Relaxed structures: TaNb2Al9

One point defect at a time was put into TaNb2Al9: Al vacancy (site 4 of 4); Nb vacancy; H interstitial. The perfect cell has 36 atoms. Its lattice was held, and the atoms relaxed.

TaNb2Al9 (Immm), relaxed in PBEsol (GPAW):
{"group": "Immm", "cell": {"a": 3.828, "b": 8.552, "c": 11.484}, "sites": [["Al", "2b", 0, 0.5, 0.5], ["Al", "4g", 0, 0.2506, 0], ["Al", "4j", 0, 0.5, 0.1673], ["Al", "8l", 0, 0.2497, 0.3336], ["Nb", "4i", 0, 0, 0.1663], ["Ta", "2c", 0, 0, 0.5]]}

A neutral Al vacancy (site 4 of 4) in TaNb2Al9 (Immm), 36-atom cell, relaxed in r2SCAN (VASP):
{"group": "Immm", "cell": {"a": 8.546, "b": 11.494, "c": 11.497}, "sites": [["Al", "4f", 0.2494, 0.5, 0], ["Al", "4g", 0, 0.3299, 0], ["Al", "4i", 0, 0, 0.3304], ["Al", "8l", 0, 0.3332, 0.3339], ["Al", "8m", 0.2446, 0, 0.1649], ["Al", "8n", 0.2441, 0.1645, 0], ["Al", "16o", 0.2498, 0.3336, 0.1666], ["Nb", "4h", 0, 0.1654, 0.5], ["Nb", "8l", 0, 0.1689, 0.1691], ["Ta", "2b", 0, 0.5, 0.5], ["Ta", "4j", 0, 0.5, 0.1658]]}

A neutral Al vacancy (site 4 of 4) in TaNb2Al9 (Immm), 36-atom cell, relaxed in PBEsol (GPAW):
{"group": "Immm", "cell": {"a": 8.552, "b": 11.484, "c": 11.485}, "sites": [["Al", "4f", 0.2496, 0.5, 0], ["Al", "4g", 0, 0.33, 0], ["Al", "4i", 0, 0, 0.3305], ["Al", "8l", 0, 0.3331, 0.334], ["Al", "8m", 0.2439, 0, 0.1646], ["Al", "8n", 0.2434, 0.1642, 0], ["Al", "16o", 0.2498, 0.3336, 0.1666], ["Nb", "4h", 0, 0.1653, 0.5], ["Nb", "8l", 0, 0.1688, 0.169], ["Ta", "2b", 0, 0.5, 0.5], ["Ta", "4j", 0, 0.5, 0.1659]]}

A neutral Nb vacancy in TaNb2Al9 (Immm), 36-atom cell, relaxed in r2SCAN (VASP):
{"group": "Imm2", "cell": {"a": 8.546, "b": 11.497, "c": 11.494}, "sites": [["Al", "2b", 0, 0.5, 0.0003], ["Al", "2b", 0, 0.5, 0.3328], ["Al", "2b", 0, 0.5, 0.667], ["Al", "4c", 0.2478, 0.5, 0.5009], ["Al", "4c", 0.2492, 0.5, 0.1656], ["Al", "4c", 0.2496, 0, 0.3339], ["Al", "4d", 0, 0.1593, 0.9926], ["Al", "4d", 0, 0.1598, 0.674], ["Al", "4d", 0, 0.1669, 0.333], ["Al", "8e", 0.2482, 0.3324, 0.3335], ["Al", "8e", 0.2492, 0.1671, 0.5003], ["Al", "8e", 0.2496, 0.333, 0.6661], ["Nb", "2a", 0, 0, 0.1659], ["Nb", "4d", 0, 0.3328, 0.8337], ["Nb", "4d", 0, 0.3331, 0.1662], ["Ta", "2a", 0, 0, 0.5007], ["Ta", "4d", 0, 0.3333, 0.5002]]}

A neutral Nb vacancy in TaNb2Al9 (Immm), 36-atom cell, relaxed in PBEsol (GPAW):
{"group": "Imm2", "cell": {"a": 8.552, "b": 11.485, "c": 11.484}, "sites": [["Al", "2b", 0, 0.5, 0.0003], ["Al", "2b", 0, 0.5, 0.3326], ["Al", "2b", 0, 0.5, 0.6671], ["Al", "4c", 0.2476, 0.5, 0.501], ["Al", "4c", 0.2487, 0.5, 0.1655], ["Al", "4c", 0.2497, 0, 0.3338], ["Al", "4d", 0, 0.1586, 0.9919], ["Al", "4d", 0, 0.1591, 0.6749], ["Al", "4d", 0, 0.1669, 0.3328], ["Al", "8e", 0.2479, 0.3323, 0.3335], ["Al", "8e", 0.2494, 0.1672, 0.5004], ["Al", "8e", 0.2497, 0.333, 0.666], ["Nb", "2a", 0, 0, 0.166], ["Nb", "4d", 0, 0.3329, 0.166], ["Nb", "4d", 0, 0.3329, 0.8337], ["Ta", "2a", 0, 0, 0.5006], ["Ta", "4d", 0, 0.3331, 0.5004]]}

A neutral H interstitial in TaNb2Al9 (Immm), 36-atom cell, relaxed in r2SCAN (VASP):
37
Lattice="0 -8.5462 0 5.7483 -4.2731 5.7471 -5.7483 4.2731 5.7471" pbc="T T T"
Al 0.006 -2.145 0.01
Nb 0.003 -8.537 1.915
Al -0.004 -4.277 1.916
Al -1.906 -2.142 1.918
Al 1.916 -8.613 3.826
Al -0.064 -6.438 3.834
H 1.916 -6.106 3.842
Nb -1.908 -4.281 3.835
Nb 1.916 -4.282 3.835
Al -3.832 -2.144 3.834
Al -0.005 -2.133 3.835
Al -1.926 -0.021 3.826
Al -3.832 2.121 3.834
Al 5.738 -10.677 5.741
Ta 0.003 -8.538 5.744
Ta 3.829 -8.538 5.744
Al -3.832 -4.294 5.737
Al -1.906 -2.131 5.741
Al -1.922 -6.418 5.757
Al 1.916 -6.442 5.811
Al -0.005 -4.276 5.752
Al 3.837 -4.276 5.752
Al 1.916 -2.129 5.752
Ta -3.832 -0.007 5.754
Al 3.826 -10.681 7.649
Al -3.832 -2.157 7.596
Al 0.006 -2.135 7.649
Al 1.916 -8.568 7.677
Al -0.01 -6.415 7.665
Nb -1.919 -4.264 7.662
Nb 1.916 -4.281 7.651
Al -1.912 -0.004 7.663
Al -3.832 2.133 7.654
Al -1.911 -6.406 9.582
Al 0.01 -4.295 9.573
Al -1.852 -2.165 9.582
Nb -0.008 -0.008 9.582

A neutral H interstitial in TaNb2Al9 (Immm), 36-atom cell, relaxed in PBEsol (GPAW):
37
Lattice="0 -8.5518 0 5.7426 -4.2759 5.7422 -5.7426 4.2759 5.7422" pbc="T T T"
Al 0.007 -2.146 0.011
Nb 0.003 -8.543 1.912
Al -0.004 -4.281 1.916
Al -1.903 -2.144 1.918
Al 3.831 -10.686 3.831
Al 1.914 -8.602 3.821
Al -0.068 -6.442 3.831
H 1.914 -6.106 3.836
Nb -1.906 -4.284 3.832
Nb 1.914 -4.282 3.832
Al -3.828 -2.147 3.831
Al -0.003 -2.134 3.831
Al -1.925 -0.022 3.821
Al -3.828 2.123 3.831
Al 5.731 -10.686 5.735
Ta 0.002 -8.544 5.74
Ta 3.826 -8.544 5.74
Al -3.828 -4.298 5.731
Al -0.005 -4.28 5.746
Al 3.833 -4.28 5.746
Al -1.903 -2.134 5.735
Al 1.914 -2.131 5.745
Ta -3.828 -0.008 5.749
Al -1.921 -6.422 5.753
Al 1.914 -6.446 5.81
Al 3.822 -10.689 7.642
Nb 1.914 -4.284 7.643
Al -3.828 -2.16 7.587
Al 0.007 -2.138 7.642
Al -3.828 2.136 7.65
Al 1.914 -8.574 7.673
Al -0.011 -6.42 7.66
Nb -1.917 -4.268 7.654
Al -1.91 -0.005 7.659
Al 0.01 -4.298 9.563
Al -1.847 -2.166 9.573
Nb -0.008 -0.008 9.574
